Relaxed structures: Bi2Pd

One point defect at a time was put into strained Bi2Pd: Bi-on-Pd antisite; Bi vacancy. The perfect cell has 27 atoms. Its lattice was held, and the atoms relaxed.

Bi2Pd (I4/mmm), under -1.2% of biaxial strain in the (001) plane, relaxed in rev-vdW-DF2 (CP2K):
{"group": "I4/mmm", "cell": {"a": 3.334, "c": 13.751}, "sites": [["Bi", "4e", 0, 0, 0.3639], ["Pd", "2a", 0, 0, 0]]}

A neutral Bi-on-Pd antisite in Bi2Pd (I4/mmm), under -1.2% of biaxial strain in the (001) plane, 27-atom cell, relaxed in PBE+D3(BJ) (our DFT code):
{"group": "I4/mmm", "cell": {"a": 10.001, "c": 12.887}, "sites": [["Bi", "2a", 0, 0, 0], ["Bi", "4e", 0, 0, 0.3499], ["Bi", "16m", 0.1794, 0.1794, 0.1454], ["Bi", "16n", 0, 0.3316, 0.3607], ["Pd", "8h", 0.1571, 0.1571, 0.5], ["Pd", "8i", 0, 0.3391, 0]]}

A neutral Bi-on-Pd antisite in Bi2Pd (I4/mmm), under -1.2% of biaxial strain in the (001) plane, 27-atom cell, relaxed in rev-vdW-DF2 (CP2K):
{"group": "I4/mmm", "cell": {"a": 10.001, "c": 13.751}, "sites": [["Bi", "2a", 0, 0, 0], ["Bi", "4e", 0, 0, 0.3632], ["Bi", "16m", 0.1762, 0.1762, 0.1491], ["Bi", "16n", 0, 0.3338, 0.3656], ["Pd", "8h", 0.1678, 0.1678, 0.5], ["Pd", "8i", 0, 0.3308, 0]]}

A neutral Bi vacancy in Bi2Pd (I4/mmm), under -1.2% of biaxial strain in the (001) plane, 27-atom cell, relaxed in PBE+D3(BJ) (our DFT code):
{"group": "I4mm", "cell": {"a": 10.001, "c": 12.887}, "sites": [["Bi", "2a", 0, 0, 0.707], ["Bi", "8c", 0.1646, 0.1646, 0.1935], ["Bi", "8c", 0.1673, 0.1673, 0.4719], ["Bi", "8d", 0, 0.3143, 0.9706], ["Bi", "8d", 0, 0.3337, 0.6936], ["Pd", "2a", 0, 0, 0.3353], ["Pd", "8c", 0.17, 0.17, 0.8295], ["Pd", "8d", 0, 0.3394, 0.337]]}

A neutral Bi vacancy in Bi2Pd (I4/mmm), under -1.2% of biaxial strain in the (001) plane, 27-atom cell, relaxed in rev-vdW-DF2 (CP2K):
{"group": "I4mm", "cell": {"a": 10.001, "c": 13.751}, "sites": [["Bi", "2a", 0, 0, 0.7118], ["Bi", "8c", 0.1645, 0.1645, 0.1966], ["Bi", "8c", 0.1672, 0.1672, 0.4686], ["Bi", "8d", 0, 0.312, 0.9657], ["Bi", "8d", 0, 0.3342, 0.6973], ["Pd", "2a", 0, 0, 0.335], ["Pd", "8c", 0.1719, 0.1719, 0.8292], ["Pd", "8d", 0, 0.3395, 0.3376]]}
